Crystal record: Mn2AuSi (P4/mmm)

Mn2AuSi was built from Mn2AuGa (P4/mmm; itself made from MnZn by substitution) by replacing Ga by Zn, then replacing Zn by Si.

Structure relaxed by PBEsol in the program GPAW. Also run on that structure: r2SCAN (VASP). Relaxed separately: the machine-learned potential PET-OMat-S.

Computing times, on virtual CPUs of a shared server
Method | k-points | One run
PBEsol (GPAW) | 12×12×4 | 2.7 min on 8 CPUs
r2SCAN (VASP) | 12×12×4 | not given
PET-OMat-S | n/a | under 1 s on 1 CPU
One run is the wall time to compute the 8-atom cell from scratch, at fixed geometry with those k-points, plus any analysis of its bands, orbitals and charges, which differs between methods.

The cell's proportions changed by 45% as it relaxed. The density of states is a broadened average over interpolated bands, and can be 20% or more from the value at the Fermi level itself. The formation energy's elemental references include antiferromagnetic fcc Mn. Bulk Mn2AuSi was computed with one antiparallel order, which can lower its symmetry. At its relaxed geometry under PBEsol, the parallel order ends about 25 meV per magnetic atom higher, and no other order was tried.

Formation energy (eV/atom): PBEsol gives −0.102, PET-OMat-S gives −0.121
Volume per atom (Å³): PBEsol gives 13.05, PET-OMat-S gives 13.45
Bulk modulus (GPa): PET-OMat-S gives 119
Density of states within 0.4 eV of E_F (states/eV per atom): PBEsol gives 0.68, r2SCAN gives 0.57

It has no band gap in PBEsol, and the states at the Fermi level are mainly Mn d.

At 0 K, PET-OMat-S finds no imaginary vibration at the zone centre.

The crystal is tetragonal (P4/mmm). Its 8-atom cell in fractional coordinates:
a, b, c = 2.722, 2.722, 14.091 Å; α, β, γ = 90°, 90°, 90°
Mn 0 0 0.3916
Mn 0 0 0.1084
Mn 0 0 0.8916
Mn 0 0 0.6084
Si 0.5 0.5 0
Si 0.5 0.5 0.5
Au 0.5 0.5 0.25
Au 0.5 0.5 0.75